Relaxed structures: Ti3O

In Ti3O, one O atom in 12 (site 1 of 2) was replaced by N, F or Cl. All runs used one cell of 48 atoms, in which the atoms and the lattice relaxed.

Ti3O (P-31c), relaxed in PBE:
{"group": "P-31c", "cell": {"a": 5.156, "c": 9.503}, "sites": [["O", "2a", 0, 0, 0.25], ["O", "2c", "1/3", "2/3", 0.25], ["Ti", "12i", 0.0058, 0.3339, 0.1178]]}

Ti3O (P-31c), relaxed in r2SCAN+rVV10:
{"group": "P-31c", "cell": {"a": 5.119, "c": 9.449}, "sites": [["O", "2a", 0, 0, 0.25], ["O", "2c", "1/3", "2/3", 0.25], ["Ti", "12i", 0.0062, 0.3339, 0.1175]]}

N substituting for O (site 1 of 2) in Ti3O (P-31c), 1 in 12, relaxed in r2SCAN:
{"group": "R32", "cell": {"a": 8.891, "c": 28.421}, "sites": [["N", "3b", 0, 0, 0.5], ["O", "6c", 0, 0, 0.1667], ["O", "9d", 0, 0.3331, 0], ["O", "9d", 0, 0.6666, 0], ["O", "9e", 0, 0.6652, 0.5], ["Ti", "18f", 0.1052, 0.8877, 0.5435], ["Ti", "18f", 0.1068, 0.5532, 0.3775], ["Ti", "18f", 0.1069, 0.887, 0.2111], ["Ti", "18f", 0.107, 0.5533, 0.711], ["Ti", "18f", 0.1071, 0.5531, 0.0442], ["Ti", "18f", 0.1073, 0.8874, 0.8777]]}

N substituting for O (site 1 of 2) in Ti3O (P-31c), 1 in 12, relaxed in PBE:
{"group": "R32", "cell": {"a": 8.932, "c": 28.514}, "sites": [["N", "3b", 0, 0, 0.5], ["O", "6c", 0, 0, 0.1667], ["O", "9d", 0, 0.3331, 0], ["O", "9d", 0, 0.6666, 0], ["O", "9e", 0, 0.6653, 0.5], ["Ti", "18f", 0.1055, 0.888, 0.5433], ["Ti", "18f", 0.1072, 0.5534, 0.3774], ["Ti", "18f", 0.1074, 0.8872, 0.2109], ["Ti", "18f", 0.1075, 0.5536, 0.7108], ["Ti", "18f", 0.1076, 0.5533, 0.0441], ["Ti", "18f", 0.1077, 0.8875, 0.8775]]}

N substituting for O (site 1 of 2) in Ti3O (P-31c), 1 in 12, relaxed in r2SCAN+rVV10:
{"group": "R32", "cell": {"a": 8.87, "c": 28.354}, "sites": [["N", "3b", 0, 0, 0.5], ["O", "6c", 0, 0, 0.1667], ["O", "9d", 0, 0.3331, 0], ["O", "9d", 0, 0.6666, 0], ["O", "9e", 0, 0.6651, 0.5], ["Ti", "18f", 0.1054, 0.8877, 0.5435], ["Ti", "18f", 0.107, 0.5533, 0.3775], ["Ti", "18f", 0.1071, 0.8871, 0.2111], ["Ti", "18f", 0.1072, 0.5534, 0.7109], ["Ti", "18f", 0.1073, 0.5532, 0.0442], ["Ti", "18f", 0.1076, 0.8876, 0.8776]]}

F substituting for O (site 1 of 2) in Ti3O (P-31c), 1 in 12, relaxed in r2SCAN:
{"group": "R32", "cell": {"a": 8.895, "c": 28.492}, "sites": [["F", "3b", 0, 0, 0.5], ["O", "6c", 0, 0, 0.1665], ["O", "9d", 0, 0.3337, 0], ["O", "9d", 0, 0.6664, 0], ["O", "9e", 0, 0.6699, 0.5], ["Ti", "18f", 0.1055, 0.5548, 0.2129], ["Ti", "18f", 0.1066, 0.5533, 0.0439], ["Ti", "18f", 0.1067, 0.8872, 0.8774], ["Ti", "18f", 0.1067, 0.8871, 0.2105], ["Ti", "18f", 0.1068, 0.5529, 0.3777], ["Ti", "18f", 0.1078, 0.5536, 0.7103]]}

F substituting for O (site 1 of 2) in Ti3O (P-31c), 1 in 12, relaxed in PBE:
{"group": "R32", "cell": {"a": 8.938, "c": 28.598}, "sites": [["F", "3b", 0, 0, 0.5], ["O", "6c", 0, 0, 0.1665], ["O", "9d", 0, 0.3336, 0], ["O", "9d", 0, 0.6666, 0], ["O", "9e", 0, 0.6702, 0.5], ["Ti", "18f", 0.1045, 0.5538, 0.2129], ["Ti", "18f", 0.1069, 0.8871, 0.2104], ["Ti", "18f", 0.1071, 0.5536, 0.0438], ["Ti", "18f", 0.1072, 0.8876, 0.8773], ["Ti", "18f", 0.1073, 0.553, 0.3776], ["Ti", "18f", 0.1082, 0.5539, 0.7103]]}

F substituting for O (site 1 of 2) in Ti3O (P-31c), 1 in 12, relaxed in r2SCAN+rVV10:
{"group": "R32", "cell": {"a": 8.874, "c": 28.417}, "sites": [["F", "3b", 0, 0, 0.5], ["O", "6c", 0, 0, 0.1665], ["O", "9d", 0, 0.3337, 0], ["O", "9d", 0, 0.6664, 0], ["O", "9e", 0, 0.6698, 0.5], ["Ti", "18f", 0.1056, 0.5548, 0.2128], ["Ti", "18f", 0.1068, 0.8872, 0.8773], ["Ti", "18f", 0.1069, 0.5534, 0.0439], ["Ti", "18f", 0.1069, 0.8872, 0.2105], ["Ti", "18f", 0.107, 0.553, 0.3777], ["Ti", "18f", 0.108, 0.5537, 0.7103]]}

Cl substituting for O (site 1 of 2) in Ti3O (P-31c), 1 in 12, relaxed in r2SCAN:
{"group": "R32", "cell": {"a": 8.939, "c": 28.641}, "sites": [["Cl", "3b", 0, 0, 0.5], ["O", "6c", 0, 0, 0.1665], ["O", "9d", 0, 0.3333, 0], ["O", "9d", 0, 0.6661, 0], ["O", "9e", 0, 0.6654, 0.5], ["Ti", "18f", 0.0962, 0.5529, 0.2148], ["Ti", "18f", 0.1049, 0.8867, 0.2105], ["Ti", "18f", 0.1052, 0.5522, 0.0433], ["Ti", "18f", 0.1059, 0.5526, 0.378], ["Ti", "18f", 0.1078, 0.8893, 0.8774], ["Ti", "18f", 0.1095, 0.5548, 0.7094]]}

Cl substituting for O (site 1 of 2) in Ti3O (P-31c), 1 in 12, relaxed in PBE:
{"group": "R32", "cell": {"a": 8.981, "c": 28.733}, "sites": [["Cl", "3b", 0, 0, 0.5], ["O", "6c", 0, 0, 0.1665], ["O", "9d", 0, 0.3332, 0], ["O", "9d", 0, 0.6664, 0], ["O", "9e", 0, 0.6654, 0.5], ["Ti", "18f", 0.0957, 0.5522, 0.2146], ["Ti", "18f", 0.1052, 0.8869, 0.2104], ["Ti", "18f", 0.1057, 0.5525, 0.0432], ["Ti", "18f", 0.1064, 0.5527, 0.3779], ["Ti", "18f", 0.1084, 0.8897, 0.8773], ["Ti", "18f", 0.1098, 0.555, 0.7095]]}

Cl substituting for O (site 1 of 2) in Ti3O (P-31c), 1 in 12, relaxed in r2SCAN+rVV10:
{"group": "R32", "cell": {"a": 8.917, "c": 28.568}, "sites": [["Cl", "3b", 0, 0, 0.5], ["O", "6c", 0, 0, 0.1665], ["O", "9d", 0, 0.3333, 0], ["O", "9d", 0, 0.6661, 0], ["O", "9e", 0, 0.6654, 0.5], ["Ti", "18f", 0.0961, 0.5527, 0.2147], ["Ti", "18f", 0.1052, 0.8869, 0.2105], ["Ti", "18f", 0.1055, 0.5523, 0.0433], ["Ti", "18f", 0.1061, 0.5527, 0.3779], ["Ti", "18f", 0.108, 0.8894, 0.8774], ["Ti", "18f", 0.1097, 0.5549, 0.7094]]}
